Relaxed structures: CdSnAs2

The amount of Zr in CdSnAs2 was varied, by putting it in place of one Sn atom in cells of 32 and 16 atoms. In each cell the atoms and the lattice relaxed.

CdSnAs2 (I-42d), relaxed in TM (VASP):
{"group": "I-42d", "cell": {"a": 6.118, "c": 11.927}, "sites": [["As", "8d", 0.2458, 0.75, 0.625], ["Cd", "4a", 0, 0, 0], ["Sn", "4b", 0, 0, 0.5]]}

CdSnAs2 (I-42d), relaxed in vdW-DF-cx (SIESTA):
{"group": "I-42d", "cell": {"a": 6.165, "c": 12.135}, "sites": [["As", "8d", 0.2499, 0.75, 0.125], ["Cd", "4a", 0, 0, 0], ["Sn", "4b", 0, 0, 0.5]]}

Zr substituting for Sn in CdSnAs2 (I-42d), 12.5% Zr, relaxed in r2SCAN (VASP):
{"group": "I-4", "cell": {"a": 8.69, "c": 24.056}, "sites": [["As", "8g", 0.0005, 0.2518, 0.188], ["As", "8g", 0.0007, 0.75, 0.4386], ["As", "8g", 0.0021, 0.2459, 0.9366], ["As", "8g", 0.0116, 0.7447, 0.6874], ["Cd", "4e", 0, 0, 0.2517], ["Cd", "4f", 0, 0.5, 0.5023], ["Cd", "8g", 0.2449, 0.2484, 0.6263], ["Sn", "2a", 0, 0, 0], ["Sn", "2b", 0, 0, 0.5], ["Sn", "2c", 0, 0.5, 0.25], ["Sn", "8g", 0.2446, 0.7464, 0.1239], ["Zr", "2d", 0, 0.5, 0.75]]}

Zr substituting for Sn in CdSnAs2 (I-42d), 12.5% Zr, relaxed in PBEsol (VASP):
{"group": "I-4", "cell": {"a": 8.642, "c": 23.971}, "sites": [["As", "8g", 0.0004, 0.2474, 0.9364], ["As", "8g", 0.0029, 0.2501, 0.188], ["As", "8g", 0.0034, 0.7481, 0.4386], ["As", "8g", 0.0119, 0.7455, 0.6879], ["Cd", "4e", 0, 0, 0.2516], ["Cd", "4f", 0, 0.5, 0.5026], ["Cd", "8g", 0.2431, 0.2485, 0.6268], ["Sn", "2a", 0, 0, 0], ["Sn", "2b", 0, 0, 0.5], ["Sn", "2c", 0, 0.5, 0.25], ["Sn", "8g", 0.2435, 0.7457, 0.1238], ["Zr", "2d", 0, 0.5, 0.75]]}

Zr substituting for Sn in CdSnAs2 (I-42d), 12.5% Zr, relaxed in TM (VASP):
{"group": "I-4", "cell": {"a": 8.644, "c": 23.848}, "sites": [["As", "8g", 0.001, 0.245, 0.9359], ["As", "8g", 0.0016, 0.2516, 0.1879], ["As", "8g", 0.0055, 0.7486, 0.4391], ["As", "8g", 0.0175, 0.7454, 0.6877], ["Cd", "4e", 0, 0, 0.2515], ["Cd", "4f", 0, 0.5, 0.5038], ["Cd", "8g", 0.2407, 0.2489, 0.6283], ["Sn", "2a", 0, 0, 0], ["Sn", "2b", 0, 0, 0.5], ["Sn", "2c", 0, 0.5, 0.25], ["Sn", "8g", 0.2414, 0.7435, 0.1226], ["Zr", "2d", 0, 0.5, 0.75]]}

Zr substituting for Sn in CdSnAs2 (I-42d), 12.5% Zr, relaxed in vdW-DF-cx (SIESTA):
{"group": "I-4", "cell": {"a": 8.715, "c": 24.204}, "sites": [["As", "8g", 0.0014, 0.7517, 0.9364], ["As", "8g", 0.0036, 0.2491, 0.188], ["As", "8g", 0.0046, 0.7477, 0.4383], ["As", "8g", 0.0122, 0.7446, 0.6885], ["Cd", "4e", 0, 0, 0.2519], ["Cd", "4f", 0, 0.5, 0.5022], ["Cd", "8g", 0.2419, 0.2483, 0.6275], ["Sn", "2a", 0, 0, 0], ["Sn", "2b", 0, 0, 0.5], ["Sn", "2c", 0, 0.5, 0.25], ["Sn", "8g", 0.2435, 0.7463, 0.1237], ["Zr", "2d", 0, 0.5, 0.75]]}

Zr substituting for Sn in CdSnAs2 (I-42d), 25% Zr, relaxed in r2SCAN (VASP):
16
Lattice="-3.0702 -3.0658 -6.0293 -3.0702 -3.0658 6.0293 -6.1447 6.136 0" pbc="T T T"
As -4.588 -1.56 -4.502
As -7.58 1.503 -4.53
Sn -6.141 -3.065 -3.006
Cd -3.071 0.001 -2.971
As -4.618 -4.593 -1.508
As -7.665 -1.537 -1.508
As -4.586 1.618 -1.52
As -7.701 4.52 -1.52
Sn -9.152 -3.097 0.003
Sn -3.131 -3.033 0.003
Cd -6.137 0.069 -0.003
Cd -6.15 6.07 -0.003
As -4.625 -1.504 1.528
As -7.777 1.57 1.499
Zr -9.214 0.003 3.004
Cd -6.144 3.069 2.977

Zr substituting for Sn in CdSnAs2 (I-42d), 25% Zr, relaxed in PBEsol (VASP):
16
Lattice="-3.0517 -3.0435 -6.0081 -3.0517 -3.0435 6.0081 -6.1106 6.0942 0" pbc="T T T"
As -4.53 -1.557 -4.485
As -7.541 1.493 -4.509
Sn -6.105 -3.042 -2.994
Cd -3.054 0.002 -2.955
As -7.616 -1.495 -1.505
As -10.705 1.506 -1.505
As -4.557 1.604 -1.519
As -7.66 4.494 -1.519
Sn -9.082 -3.074 0.004
Sn -3.129 -3.01 0.004
Cd -6.103 0.089 -0.005
Cd -6.115 6.009 -0.005
As -4.629 -1.483 1.523
As -7.728 1.561 1.499
Zr -9.161 0.005 2.995
Cd -6.109 3.049 2.96

Zr substituting for Sn in CdSnAs2 (I-42d), 25% Zr, relaxed in TM (VASP):
16
Lattice="-3.0625 -3.0412 -5.9817 -3.0625 -3.0412 5.9817 -6.1278 6.0851 0" pbc="T T T"
As -4.524 -1.596 -4.464
As -7.515 1.449 -4.492
Sn -6.126 -3.04 -2.981
Zr -6.127 3.043 -2.991
Cd -3.063 0.001 -2.949
As -4.624 -4.584 -1.497
As -7.627 -1.497 -1.497
As -4.541 1.625 -1.507
As -7.713 4.461 -1.507
Sn -9.054 -3.096 0.006
Sn -3.197 -2.985 0.006
Cd -6.145 0.149 -0.008
Cd -6.109 5.937 -0.008
As -4.665 -1.444 1.517
As -7.802 1.597 1.489
Cd -6.127 3.043 2.94

Zr substituting for Sn in CdSnAs2 (I-42d), 25% Zr, relaxed in vdW-DF-cx (SIESTA):
16
Lattice="-3.0762 -3.067 -6.0581 -3.0762 -3.067 6.0581 -6.1609 6.1426 0" pbc="T T T"
As -4.553 -1.565 -4.524
As -7.598 1.523 -4.534
Sn -6.154 -3.065 -3.027
Cd -3.078 0.002 -2.965
Zr -6.159 3.073 -3.027
As -7.674 -1.489 -1.527
As -10.796 1.502 -1.527
As -4.599 1.625 -1.533
As -7.718 4.522 -1.533
Sn -9.149 -3.083 0.006
Sn -3.16 -3.046 0.006
Cd -6.15 0.098 -0.007
Cd -6.168 6.049 -0.007
As -4.68 -1.497 1.534
As -7.795 1.557 1.524
Cd -6.159 3.073 2.967
